Relaxed structures: SrGaAl

Films of SrGaAl with (11-20) faces were cut to different thicknesses. Each has the bulk's composition, and bare surfaces. The in-plane lattice was held at the bulk's, and all atoms relaxed.

The (11-20) surface of SrGaAl (P-6m2), 4.4 Å film, relaxed in PBEsol (GPAW):
6
Lattice="4.7148 0 0 0 7.6064 0 0 0 15.1835" pbc="T T F"
Al 2.357 3.737 6.396
Sr 0 6.412 6.567
Ga 2.357 1.261 6.756
Ga 2.357 5.064 8.428
Sr 0 2.609 8.616
Al 2.357 7.54 8.788

The (11-20) surface of SrGaAl (P-6m2), 6.6 Å film, relaxed in PBEsol (GPAW):
9
Lattice="4.7148 0 0 0 7.6064 0 0 0 17.367" pbc="T T F"
Al 2.357 3.803 6.455
Sr 0 6.37 6.534
Ga 2.357 1.283 6.562
Sr 0 2.559 8.684
Ga 2.357 5.003 8.684
Al 2.357 7.558 8.684
Ga 2.357 1.283 10.805
Sr 0 6.37 10.833
Al 2.357 3.803 10.912

The (11-20) surface of SrGaAl (P-6m2), 8.7 Å film, relaxed in PBEsol (GPAW):
12
Lattice="4.7148 0 0 0 7.6064 0 0 0 19.5505" pbc="T T F"
Al 2.357 3.811 6.399
Sr 0 6.383 6.454
Ga 2.357 1.303 6.56
Ga 2.357 5.016 8.627
Sr 0 2.534 8.717
Al 2.357 7.575 8.673
Sr 0 6.337 10.833
Ga 2.357 1.213 10.923
Al 2.357 3.772 10.877
Ga 2.357 5.106 12.991
Sr 0 2.579 13.097
Al 2.357 0.008 13.151

The (11-20) surface of SrGaAl (P-6m2), 10.9 Å film, relaxed in PBEsol (GPAW):
15
Lattice="4.7148 0 0 0 7.6064 0 0 0 21.734" pbc="T T F"
Al 2.357 3.812 6.389
Sr 0 6.387 6.435
Ga 2.357 1.304 6.535
Ga 2.357 5.019 8.636
Sr 0 2.545 8.662
Al 2.357 7.571 8.675
Ga 2.357 1.259 10.867
Al 2.357 3.8 10.867
Sr 0 6.316 10.867
Sr 0 2.545 13.072
Ga 2.357 5.019 13.098
Al 2.357 7.571 13.059
Ga 2.357 1.304 15.199
Al 2.357 3.812 15.345
Sr 0 6.387 15.299
